Computed properties of PbSn2HgTe4 (Cmmm)

PbSn2HgTe4 was modelled from PbSn2HgTe4 (P2/m) by rearranging the Sn and Pb atoms into a pattern of space group Cmmm.

We optimised the atoms and lattice with plane-wave r2SCAN in VASP, keeping the symmetry. We then ran the hybrid HSE06 (VASP) on the result. For comparison we relaxed it with PBEsol (VASP) and the machine-learned potential PET-MAD-S 1.6.

Computing times, on virtual CPUs of a shared Intel Xeon server
Method | k-points | One run
r2SCAN (VASP) | 5×5×8 | not given
r2SCAN (GPAW) | 5×5×8 | 3 min on 8 CPUs
PBEsol (VASP) | 5×5×8 | not given
MGGAC (VASP) | 5×5×8 | not given
rSCAN (GPAW) | 5×5×8 | 4.1 min on 8 CPUs
HSE06 (VASP) | 4×4×8 | not given
PET-MAD-S 1.6 | n/a | under 1 s on 1 CPU
One run is the wall time to compute the 8-atom cell from scratch, at fixed geometry with those k-points, plus any analysis of its bands, orbitals and charges, which differs between methods. HSE06 (VASP) takes its exact exchange from every second k-point along each axis.

HSE06 tends to make a metal's bands too wide and its moments too large, so a GGA is often nearer to measurement. The density of states is a broadened average over interpolated bands, and can be 20% or more from the value at the Fermi level itself.

The crystal is orthorhombic (Cmmm). Its primitive cell in POSCAR format:
PbSn2HgTe4
1.0
7.7797 0 0.0414
-2.6995 0 7.2964
0 -4.4767 0
Pb Sn Te Hg
1 2 4 1
Direct
0 0.5 0.5
0.5 0.5 0
0 0 0
0.2613 0.7613 0
0.7387 0.2387 0
0.2528 0.2472 0.5
0.7472 0.7528 0.5
0.5 0 0.5

Method | Formation energy (eV/atom) | Volume per atom (Å³) | Bulk modulus (GPa) | Density of states at E_F (states/eV per atom)
r2SCAN | −0.255 | 31.83 | n/a | 0.21
HSE06 | n/a | n/a | n/a | 0.12
PBEsol | −0.236 | 30.55 | n/a | 0.27
PET-MAD-S 1.6 | −0.285 | 32.06 | 41 | n/a

It has no band gap in r2SCAN. It has none in HSE06 either.

At 0 K, PET-MAD-S 1.6 finds it unstable, with imaginary vibration at the zone centre (down to 36i cm⁻¹).